Relaxed structures: NaLiSrBr4

Hydrostatic pressure was applied to NaLiSrBr4. The atoms and the lattice relaxed at each pressure.

NaLiSrBr4 (Cm), relaxed in HSE06 (our DFT code):
{"group": "Cm", "cell": {"a": 15.305, "b": 4.549, "c": 6.946, "beta": 109.62}, "sites": [["Br", "2a", 0.1008, 0.5, 0.9237], ["Br", "2a", 0.1504, 0, 0.4201], ["Br", "2a", 0.3571, 0, 0.0433], ["Br", "2a", 0.3756, 0.5, 0.5504], ["Li", "2a", 0.3112, 0, 0.3734], ["Na", "2a", 0.2123, 0.5, 0.6778], ["Sr", "2a", 0.4926, 0.5, 0.0114]]}

NaLiSrBr4 (Cm), relaxed in WC (GPAW):
{"group": "Cm", "cell": {"a": 15.069, "b": 4.46, "c": 6.88, "beta": 111.0}, "sites": [["Br", "2a", 0.1137, 0.5, 0.9549], ["Br", "2a", 0.1444, 0, 0.4318], ["Br", "2a", 0.3533, 0, 0.0232], ["Br", "2a", 0.3764, 0.5, 0.5386], ["Li", "2a", 0.3005, 0, 0.3535], ["Na", "2a", 0.2184, 0.5, 0.6917], ["Sr", "2a", 0.4934, 0.5, 0.0062]]}

NaLiSrBr4 (Cm), at 1 GPa, relaxed in HSE06 (our DFT code):
{"group": "Cm", "cell": {"a": 14.915, "b": 4.472, "c": 6.742, "beta": 109.63}, "sites": [["Br", "2a", 0.1078, 0.5, 0.9426], ["Br", "2a", 0.1473, 0, 0.4344], ["Br", "2a", 0.3486, 0, 0.0221], ["Br", "2a", 0.3798, 0.5, 0.5347], ["Li", "2a", 0.3051, 0, 0.363], ["Na", "2a", 0.2196, 0.5, 0.69], ["Sr", "2a", 0.4918, 0.5, 0.0132]]}

NaLiSrBr4 (Cm), at 1 GPa, relaxed in PBEsol (our DFT code):
{"group": "Cm", "cell": {"a": 14.698, "b": 4.326, "c": 6.736, "beta": 111.78}, "sites": [["Br", "2a", 0.1331, 0, 0.4462], ["Br", "2a", 0.1331, 0.5, 0.9914], ["Br", "2a", 0.3542, 0, 0.0151], ["Br", "2a", 0.3746, 0.5, 0.5213], ["Li", "2a", 0.285, 0, 0.3318], ["Na", "2a", 0.2239, 0.5, 0.6983], ["Sr", "2a", 0.4961, 0.5, 0.9959]]}

NaLiSrBr4 (Cm), at 1 GPa, relaxed in r2SCAN (our DFT code):
{"group": "Cm", "cell": {"a": 14.85, "b": 4.422, "c": 6.742, "beta": 110.49}, "sites": [["Br", "2a", 0.1167, 0.5, 0.9579], ["Br", "2a", 0.1423, 0, 0.4427], ["Br", "2a", 0.3486, 0, 0.0156], ["Br", "2a", 0.3786, 0.5, 0.5284], ["Li", "2a", 0.2975, 0, 0.351], ["Na", "2a", 0.2229, 0.5, 0.6957], ["Sr", "2a", 0.4932, 0.5, 0.0088]]}

NaLiSrBr4 (Cm), at 1 GPa, relaxed in WC (GPAW):
{"group": "Cm", "cell": {"a": 14.755, "b": 4.319, "c": 6.757, "beta": 112.03}, "sites": [["Br", "2a", 0.1309, 0, 0.4473], ["Br", "2a", 0.1366, 0.5, 0.9983], ["Br", "2a", 0.3555, 0, 0.0143], ["Br", "2a", 0.3738, 0.5, 0.5209], ["Li", "2a", 0.2819, 0, 0.3262], ["Na", "2a", 0.2244, 0.5, 0.6992], ["Sr", "2a", 0.4969, 0.5, 0.9938]]}

NaLiSrBr4 (Cm), at 2 GPa, relaxed in HSE06 (our DFT code):
{"group": "Cm", "cell": {"a": 14.635, "b": 4.421, "c": 6.587, "beta": 109.24}, "sites": [["Br", "2a", 0.1131, 0.5, 0.9559], ["Br", "2a", 0.1443, 0, 0.4436], ["Br", "2a", 0.345, 0, 0.0116], ["Br", "2a", 0.3822, 0.5, 0.525], ["Li", "2a", 0.3009, 0, 0.3568], ["Na", "2a", 0.2231, 0.5, 0.693], ["Sr", "2a", 0.4914, 0.5, 0.0142]]}

NaLiSrBr4 (Cm), at 2 GPa, relaxed in PBEsol (our DFT code):
{"group": "Cm", "cell": {"a": 14.572, "b": 4.239, "c": 6.597, "beta": 111.73}, "sites": [["Br", "2a", 0.1265, 0, 0.4549], ["Br", "2a", 0.1416, 0.5, 0.0072], ["Br", "2a", 0.3556, 0, 0.0129], ["Br", "2a", 0.3739, 0.5, 0.5128], ["Li", "2a", 0.2771, 0, 0.3213], ["Na", "2a", 0.2275, 0.5, 0.7005], ["Sr", "2a", 0.4978, 0.5, 0.9905]]}

NaLiSrBr4 (Cm), at 2 GPa, relaxed in r2SCAN (our DFT code):
{"group": "Cm", "cell": {"a": 14.722, "b": 4.309, "c": 6.68, "beta": 111.66}, "sites": [["Br", "2a", 0.1326, 0, 0.453], ["Br", "2a", 0.1332, 0.5, 0.9876], ["Br", "2a", 0.353, 0, 0.0137], ["Br", "2a", 0.3747, 0.5, 0.5176], ["Li", "2a", 0.2836, 0, 0.3301], ["Na", "2a", 0.2267, 0.5, 0.7006], ["Sr", "2a", 0.4962, 0.5, 0.9975]]}

NaLiSrBr4 (Cm), at 2 GPa, relaxed in WC (GPAW):
{"group": "Cm", "cell": {"a": 14.61, "b": 4.244, "c": 6.59, "beta": 111.62}, "sites": [["Br", "2a", 0.1251, 0, 0.4567], ["Br", "2a", 0.1432, 0.5, 0.0117], ["Br", "2a", 0.356, 0, 0.0111], ["Br", "2a", 0.3739, 0.5, 0.512], ["Li", "2a", 0.2756, 0, 0.3183], ["Na", "2a", 0.2279, 0.5, 0.7005], ["Sr", "2a", 0.4983, 0.5, 0.9898]]}

NaLiSrBr4 (Cm), at 3 GPa, relaxed in HSE06 (our DFT code):
{"group": "Cm", "cell": {"a": 14.556, "b": 4.282, "c": 6.589, "beta": 111.26}, "sites": [["Br", "2a", 0.1306, 0, 0.455], ["Br", "2a", 0.1363, 0.5, 0.9962], ["Br", "2a", 0.3531, 0, 0.0124], ["Br", "2a", 0.3749, 0.5, 0.5134], ["Li", "2a", 0.2818, 0, 0.3287], ["Na", "2a", 0.2268, 0.5, 0.6992], ["Sr", "2a", 0.4965, 0.5, 0.995]]}

NaLiSrBr4 (Cm), at 3 GPa, relaxed in PBEsol (our DFT code):
{"group": "Cm", "cell": {"a": 14.469, "b": 4.182, "c": 6.453, "beta": 111.24}, "sites": [["Br", "2a", 0.1222, 0, 0.4627], ["Br", "2a", 0.1458, 0.5, 0.0168], ["Br", "2a", 0.3561, 0, 0.0101], ["Br", "2a", 0.374, 0.5, 0.5061], ["Li", "2a", 0.2731, 0, 0.3164], ["Na", "2a", 0.2298, 0.5, 0.7006], ["Sr", "2a", 0.4989, 0.5, 0.9874]]}

NaLiSrBr4 (Cm), at 3 GPa, relaxed in r2SCAN (our DFT code):
{"group": "Cm", "cell": {"a": 14.632, "b": 4.234, "c": 6.575, "beta": 111.7}, "sites": [["Br", "2a", 0.1274, 0, 0.4595], ["Br", "2a", 0.1399, 0.5, 0.0005], ["Br", "2a", 0.3545, 0, 0.0122], ["Br", "2a", 0.3739, 0.5, 0.5115], ["Li", "2a", 0.2773, 0, 0.321], ["Na", "2a", 0.2294, 0.5, 0.7023], ["Sr", "2a", 0.4976, 0.5, 0.993]]}

NaLiSrBr4 (Cm), at 3 GPa, relaxed in WC (GPAW):
{"group": "Cm", "cell": {"a": 14.502, "b": 4.192, "c": 6.434, "beta": 111.03}, "sites": [["Br", "2a", 0.121, 0, 0.4651], ["Br", "2a", 0.147, 0.5, 0.0207], ["Br", "2a", 0.3563, 0, 0.0078], ["Br", "2a", 0.3743, 0.5, 0.5049], ["Li", "2a", 0.272, 0, 0.3144], ["Na", "2a", 0.2301, 0.5, 0.7003], ["Sr", "2a", 0.4993, 0.5, 0.9868]]}

NaLiSrBr4 (Cm), at 4 GPa, relaxed in HSE06 (our DFT code):
{"group": "Cm", "cell": {"a": 14.501, "b": 4.209, "c": 6.482, "beta": 111.23}, "sites": [["Br", "2a", 0.1258, 0, 0.4617], ["Br", "2a", 0.1423, 0.5, 0.008], ["Br", "2a", 0.3545, 0, 0.0108], ["Br", "2a", 0.374, 0.5, 0.5078], ["Li", "2a", 0.276, 0, 0.3199], ["Na", "2a", 0.2295, 0.5, 0.7007], ["Sr", "2a", 0.4979, 0.5, 0.991]]}

NaLiSrBr4 (Cm), at 4 GPa, relaxed in PBEsol (our DFT code):
{"group": "Cm", "cell": {"a": 14.378, "b": 4.142, "c": 6.309, "beta": 110.54}, "sites": [["Br", "2a", 0.1188, 0, 0.4705], ["Br", "2a", 0.1489, 0.5, 0.0255], ["Br", "2a", 0.3563, 0, 0.0063], ["Br", "2a", 0.3741, 0.5, 0.4999], ["Li", "2a", 0.2709, 0, 0.3137], ["Na", "2a", 0.2311, 0.5, 0.6996], ["Sr", "2a", 0.5, 0.5, 0.9844]]}

NaLiSrBr4 (Cm), at 4 GPa, relaxed in r2SCAN (our DFT code):
{"group": "Cm", "cell": {"a": 14.548, "b": 4.18, "c": 6.47, "beta": 111.43}, "sites": [["Br", "2a", 0.124, 0, 0.465], ["Br", "2a", 0.1439, 0.5, 0.0089], ["Br", "2a", 0.3551, 0, 0.0105], ["Br", "2a", 0.3737, 0.5, 0.5067], ["Li", "2a", 0.2736, 0, 0.3162], ["Na", "2a", 0.2311, 0.5, 0.7026], ["Sr", "2a", 0.4985, 0.5, 0.99]]}

NaLiSrBr4 (Cm), at 4 GPa, relaxed in WC (GPAW):
{"group": "Cm", "cell": {"a": 14.406, "b": 4.163, "c": 6.261, "beta": 110.04}, "sites": [["Br", "2a", 0.1177, 0, 0.4749], ["Br", "2a", 0.1496, 0.5, 0.0304], ["Br", "2a", 0.3562, 0, 0.002], ["Br", "2a", 0.3745, 0.5, 0.4974], ["Li", "2a", 0.2704, 0, 0.3127], ["Na", "2a", 0.2312, 0.5, 0.6987], ["Sr", "2a", 0.0004, 0, 0.9839]]}
